ZrPtNi2Si4 (Pm)

The starting structure is that of NiSi (Pnma), with 1/4 of the Ni replaced by Pt and 1/4 of the Ni replaced by Zr in one ordered arrangement.

The geometry is from PBEsol (VASP, 450 eV cutoff) under symmetry constraints. Values from the machine-learned potential MACE-MPA-0 follow a separate relaxation.

Computing times, on virtual CPUs of a shared server
Method | k-points | One run
PBEsol (VASP) | 6×10×7 | not given
r2SCAN (Quantum ESPRESSO) | 6×10×7 | 12 min on 8 CPUs
MACE-MPA-0 | n/a | under 1 s on 1 CPU
One run is the wall time to compute the 8-atom cell from scratch, at fixed geometry with those k-points, plus any analysis of its bands, orbitals and charges, which differs between methods.

A machine-learned potential finds that this structure, once disturbed, distorts and gains at least 58 meV per atom. The density of states is a broadened average over interpolated bands, and can be 20% or more from the value at the Fermi level itself. The properties listed below are for a state with no moment on Ni.

The crystal is monoclinic (Pm). Its primitive cell in extended XYZ format, in Å:
8
Lattice="6.3201 0 -0.2164 0 3.5369 0 -0.1928 0 5.0163" pbc="T T T"
Si 4.654 1.768 3.337
Si 1.615 0 1.602
Si 1.883 1.768 4.393
Si 4.067 0 0.412
Ni 2.989 0 3.364
Ni 3.05 1.768 1.568
Zr 6.049 1.768 0.904
Pt 0.202 0 3.62

Property | Method and value
Formation energy (eV/atom) | PBEsol gives −0.547, MACE-MPA-0 gives −0.490
Volume per atom (Å³) | PBEsol gives 14.00, MACE-MPA-0 gives 14.41
Bulk modulus (GPa) | MACE-MPA-0 gives 144
Density of states at E_F (states/eV per atom) | PBEsol gives 0.37

It has no band gap in PBEsol.

At 0 K, MACE-MPA-0 finds it unstable, with imaginary vibration in a supercell of 32 atoms (down to 55i cm⁻¹).